Relaxed structures: Cu2ZnSiTe4

In Cu2ZnSiTe4, a fraction x of the Cu atoms was replaced by Ag. Every composition used one cell of 16 atoms with 4 of these sites, and the atoms and the lattice relaxed.

Cu2ZnSiTe4 (Fmm2), relaxed in PBEsol (VASP):
{"group": "Fmm2", "cell": {"a": 8.408, "b": 8.415, "c": 11.778}, "sites": [["Cu", "8b", 0.25, 0.25, 0.25], ["Si", "4a", 0, 0, 0.5], ["Te", "8c", 0, 0.243, 0.6308], ["Te", "8d", 0.243, 0, 0.3692], ["Zn", "4a", 0, 0, 0]]}

CuAgZnSiTe4 (C2), relaxed in PBEsol (VASP):
{"group": "C2", "cell": {"a": 8.54, "b": 12.067, "c": 6.041, "beta": 134.98}, "sites": [["Ag", "2b", 0, 0.75, 0.5], ["Cu", "2b", 0, 0.2499, 0.5], ["Si", "2a", 0, 0.4999, 0], ["Te", "4c", 0.2294, 0.3752, 0.4835], ["Te", "4c", 0.246, 0.1249, 0.9754], ["Zn", "2a", 0, 0.0001, 0]]}

Ag2ZnSiTe4 (Fmm2), relaxed in PBEsol (VASP):
{"group": "Fmm2", "cell": {"a": 8.58, "b": 8.587, "c": 12.637}, "sites": [["Ag", "8b", 0.25, 0.25, 0.2501], ["Si", "4a", 0, 0, 0.5001], ["Te", "8c", 0, 0.2409, 0.6183], ["Te", "8d", 0.2409, 0, 0.3817], ["Zn", "4a", 0, 0, 0.9999]]}
